Trigonal Ag3Cu2CoSn2 from first principles

This crystal was derived from Ag3Cu2NiSn2 (R3m; itself made from Cu3Sn by substitution) by replacing Ni by Co.

Method
We optimised the atoms and lattice with plane-wave PBEsol in VASP, keeping the symmetry. For comparison we relaxed it with the machine-learned potential MACE-MPA-0.

Computing times, on virtual CPUs of a shared server
Method | k-points | One run
PBEsol (VASP) | 10×10×10 | 2.3 min on 16 CPUs
MACE-MPA-0 | n/a | under 1 s on 1 CPU
One run is the wall time to compute the 8-atom cell from scratch, at fixed geometry with those k-points, plus any analysis of its bands, orbitals and charges, which differs between methods.

A machine-learned potential finds that this structure, once disturbed, distorts and gains at least 86 meV per atom. The density of states is a broadened average over interpolated bands, and can be 20% or more from the value at the Fermi level itself. The spins were started parallel, and another order may lie lower.

Structure
{"space_group": "R3m (No. 160, hexagonal axes)", "abc_angstrom": [4.466, 4.466, 22.164], "angles": [90, 90, 120], "sites": [["Co", "3a", 0, 0, 0.7506], ["Cu", "3a", 0, 0, 0.1223], ["Cu", "3a", 0, 0, 0.6295], ["Ag", "3a", 0, 0, 0.3757], ["Ag", "3a", 0, 0, 0.2502], ["Ag", "3a", 0, 0, 0.8732], ["Sn", "3a", 0, 0, 0.0023], ["Sn", "3a", 0, 0, 0.4962]]}

Stability
At 0 K, MACE-MPA-0 finds almost no stiffness against one strain. In PBEsol it is unstable against its elements.

Properties
Property | PBEsol | MACE-MPA-0
Formation energy (eV/atom) | 0.180 | 0.194
Spin moment per atom (μB) | 0.16 | n/a
Volume per atom (Å³) | 15.95 | 16.90
Density of states at E_F (states/eV per atom) | 0.58 | n/a

It has no band gap in PBEsol, and the states at the Fermi level are mainly Co d.